Crystal record: CrFe5Pd4 (Cmmm)

This crystal was built from Cr3Pd2 (I4/mmm) by replacing 83.3% of the Cr by Fe in an ordered pattern.

The geometry is from PBEsol (our DFT code, 420 eV cutoff) under symmetry constraints.

Computing times, on virtual CPUs of a shared AMD EPYC server
Method | k-points | One run
PBEsol (our DFT code) | 7×8×7 | 2.1 min on 1 CPU
r2SCAN (our DFT code) | 7×8×7 | 1.8 min on 2 CPUs
RPA@PBEsol (VASP) | n/a | not given
One run is the wall time to compute the 10-atom cell from scratch, at fixed geometry with those k-points, plus any analysis of its bands, orbitals and charges, which differs between methods. The RPA's time for a cell covers about twenty starts of its program, on the primitive cell and several k-meshes, which count as one run.

Bulk CrFe5Pd4 was computed with parallel spins. At its relaxed geometry under PBEsol, the lower of two antiparallel starts ends within 15 meV per magnetic atom, so the true order is left open.

The crystal is orthorhombic (Cmmm). Its primitive cell in extended XYZ format, in Å:
10
Lattice="2.7009 2.7009 0 2.7026 -2.7026 0 -1.3505 -1.3505 -8.6108" pbc="T T T"
Fe 0 0 0
Fe 1.35 1.35 -1.496
Fe 1.351 -1.351 -1.506
Fe 2.702 -0.001 -7.105
Fe 0 0 -7.115
Cr 2.702 -0.001 0
Pd 1.35 1.35 -5.332
Pd 1.351 -1.351 -5.331
Pd 2.702 -0.001 -3.28
Pd 0 0 -3.279

Property | PBEsol

The hybrid HISS in our DFT code has no result, as its electronic state failed the program's own checks. The machine-learned potential MACE-MPA-0 has no result, as it relaxes the crystal to another structure.

At 0 K, PBEsol finds no imaginary vibration at the zone centre. The RPA's numerical error is about 5 meV per atom in a crystal with a clear gap and 15 in one without (40 in a magnetic metal), or at times three times that, so it doesn't resolve smaller differences. Its formation energies count from magnetic elements whose own energies can be 0.1 to 0.2 eV per atom off. In RPA@PBEsol (VASP), at the PBEsol geometry and so with some strain energy, this crystal's formation energy from the elements is −0.008 eV/atom.